Computed properties of HgBe4Se4Te (Imm2)

This crystal was modelled from HgZn4Se4Te (Imm2; itself made from Zn5Se4Te by substitution) by replacing Zn by Be.

Method
The geometry is from HSE06 (our DFT code, 420 eV cutoff) under symmetry constraints. Values from r2SCAN (our DFT code) and the machine-learned potential PET-OMAD-S follow a separate relaxation.

Computing times, on virtual CPUs of a shared AMD EPYC server
Method | k-points | One run
HSE06 (our DFT code) | 4×4×4 | 81 s on 2 CPUs
r2SCAN (our DFT code) | 7×7×7 | 2.1 min on 1 CPU
LAK (VASP) | 7×7×7 | not given
ωB97X (VASP) | 4×4×4 | not given
PET-OMAD-S | n/a | under 1 s on 1 CPU
One run is the wall time to compute the 10-atom cell from scratch, at fixed geometry with those k-points, plus any analysis of its bands, orbitals and charges, which differs between methods. Semilocal runs correct the energies, forces and stresses of HSE06 (our DFT code) for a coarse k-mesh, and a single run's time leaves them out.

Spin-orbit coupling is left out of the properties listed below, though the crystal holds Hg and Te. The HSE06 k-mesh is coarse, which can put its gap about 0.05 eV off.

Structure
The crystal is orthorhombic (Imm2). Its primitive cell in POSCAR format:
HgBe4Se4Te
1.0
3.813 0 0
0 0 -3.8124
1.9065 13.91 1.9062
Be Se Te Hg
4 4 1 1
Direct
0.7948 0.2052 0.4104
0.1897 0.8103 0.6206
0.6008 0.3992 0.7984
0.0115 0.9885 0.977
0.6454 0.8546 0.7093
0.0563 0.4437 0.8874
0.4684 0.0316 0.0631
0.8377 0.6623 0.3246
0.2422 0.2578 0.5156
0.4031 0.5969 0.1937

Hg has 4 Se at 2.63 to 2.64 Å.

Stability
At 0 K, HSE06 finds no imaginary vibration at the zone centre.

Properties
Property | HSE06 | r2SCAN | PET-OMAD-S
Band gap (eV) | 2.32 | 1.79 | n/a
Formation energy (eV/atom) | −0.668 | −0.652 | −0.551
Volume per atom (Å³) | 20.22 | 20.39 | 19.96
Bulk modulus (GPa) | n/a | n/a | 67
Harmonic-mean electron mass (m_e) | n/a | 0.279 | n/a
Harmonic-mean hole mass (m_e) | n/a | 0.40 | n/a

In HSE06 the gap is direct. ωB97X typically makes a semiconductor's gap 4.2 eV too wide. The hybrid ωB97X in the program VASP disagrees on the band gap, giving 7.65 eV.